Hexagonal YHfPt4Si2 from first principles

This crystal was modelled from YHfPt4Ga2 (P-6m2) by replacing Ga by Si.

We optimised the atoms and lattice with plane-wave r2SCAN in our DFT code, keeping the symmetry. For comparison we relaxed it with PBEsol (our DFT code) and the machine-learned potential PET-OMat-S.

Computing times, on virtual CPUs of a shared AMD EPYC server
Method | k-points | One run
r2SCAN (our DFT code) | 11×11×5 | 83 s on 1 CPU
PBEsol (our DFT code) | 11×11×5 | 65 s on 1 CPU
MS2 (VASP) | 11×11×5 | not given
HSE06 (our DFT code) | 9×9×4 | 2 min on 8 CPUs
PET-OMat-S | n/a | 1.1 s on 1 CPU
One run is the wall time to compute the 8-atom cell from scratch, at fixed geometry with those k-points, plus any analysis of its bands, orbitals and charges, which differs between methods.

The resistivity is only the part that phonons cause in a perfect, ordered crystal, by the Boltzmann equation with harmonic phonons and no thermal expansion. In tests, half of 74 compounds measured 1.1 to 2 times r2SCAN's value, or 1.2 to 2.1 times PBEsol's, in part from their defects. A quarter measured more, carbides often several times as much, and a few about a third less than was computed. Spin-orbit coupling is left out, and can matter with Hf or Pt: in tests with Ta, W, Re, Ir and Pt, leaving it out put the resistivity 4 to 36% low. The mean over directions is the inverse of the mean conductivity, and is near a polycrystal's value.

data_YHfPt4Si2
_symmetry_space_group_name_H-M 'P-6m2'
_symmetry_Int_Tables_number 187
_cell_length_a 4.219
_cell_length_b 4.219
_cell_length_c 8.933
_cell_angle_alpha 90
_cell_angle_beta 90
_cell_angle_gamma 120
loop_
_atom_site_label
_atom_site_fract_x
_atom_site_fract_y
_atom_site_fract_z
Si1 0.3333 0.6667 0.2534
Y1 0.6667 0.3333 0
Hf1 0 0 0.5
Pt1 0.6667 0.3333 0.3431
Pt2 0 0 0.1794

Property | r2SCAN | PBEsol | PET-OMat-S
Formation energy (eV/atom) | −1.113 | −1.073 | −1.030
Volume per atom (Å³) | 17.21 | 16.93 | 17.57
Resistivity from phonons at 300 K (mean over directions), in μΩ cm | 12.6 | 12.0 | n/a
Bulk modulus (GPa) | n/a | 183 | 160

It has no band gap in r2SCAN. It has none in HSE06 either.

At 0 K, r2SCAN finds no imaginary vibration in a supercell of 256 atoms.